LaCo2Ga2B (P4/mmm)

The starting structure is a calculated one from the Alexandria database (agm002361227).

Structure relaxed by r2SCAN in our DFT code. Also run on that structure: PBEsol+SOC (VASP). Relaxed separately: the hybrid HSE06 (our DFT code) and PBEsol (our DFT code).

Computing times, on virtual CPUs of a shared Intel Xeon server
Method | k-points | One run
r2SCAN (our DFT code) | 10×10×7 | 2.8 min on 1 CPU
PBEsol (our DFT code) | 10×10×7 | 79 s on 1 CPU
PBEsol+SOC (VASP) | 10×10×7 | not given
r2SCAN-L (VASP) | 10×10×7 | not given
r2SCAN (our DFT code, second run) | 10×10×7 | 2.7 min on 1 CPU
SCAN+rVV10 (VASP) | 10×10×7 | not given
HSE06 (our DFT code) | 8×8×6 | 2.1 min on 8 CPUs
PBEsol+DMFT (w2dynamics) | 8×8×6 | not given
One run is the wall time to compute the 6-atom cell from scratch, at fixed geometry with those k-points, plus any analysis of its bands, orbitals and charges, which differs between methods. DMFT's k-points and times are for primitive cells, which can have fewer atoms, and one run covers its bands and all the iterations of its loop.

r2SCAN tends to overstate a metal's moments. HSE06 tends to make a metal's bands too wide and its moments too large, so a GGA is often nearer to measurement. The density of states is a broadened average over interpolated bands, and can be 20% or more from the value at the Fermi level itself. Bulk LaCo2Ga2B was computed with parallel spins. At its relaxed geometry under PBEsol, the lower of two antiparallel starts ends within 15 meV per magnetic atom, so the true order is left open. That test may not hold for r2SCAN, which finds much larger moments.

The crystal is tetragonal (P4/mmm). Its primitive cell in POSCAR format:
LaCo2Ga2B
1.0
4.0075 0 0
0 0 -4.0075
0 5.6489 0
B Co Ga La
1 2 2 1
Direct
0 0 0.5
0 0.5 0.5
0.5 0 0.5
0.5 0.5 0.2493
0.5 0.5 0.7507
0 0 0

At 0 K, r2SCAN finds no imaginary vibration at the zone centre.

Formation energy (eV/atom): r2SCAN gives −0.436, HSE06 gives −0.422, PBEsol gives −0.484
Spin moment per atom (μB): r2SCAN gives 0.30, HSE06 gives 0.35, PBEsol gives 0.23, PBEsol+SOC gives 0.24
Volume per atom (Å³): r2SCAN gives 15.12, HSE06 gives 15.29, PBEsol gives 14.68
Bulk modulus (GPa): HSE06 gives 116, PBEsol gives 131
Density of states at E_F (states/eV per atom): r2SCAN gives 0.41, HSE06 gives 0.27, PBEsol gives 0.56, PBEsol+SOC gives 0.56
Shear modulus (GPa): HSE06 gives 83, PBEsol gives 80
Debye temperature from elasticity (K): HSE06 gives 444, PBEsol gives 436

It has no band gap in r2SCAN. It has none in HSE06 either. Dynamical mean-field theory (PBEsol+DMFT in w2dynamics; U = 7.3 eV and J = 0.88 eV on Co d; no 4f states) describes the paramagnet at 600 K. Such results depend on U and J. The paramagnet is a Fermi liquid. It has a mass enhancement of 1.5 and no large unscreened d moment.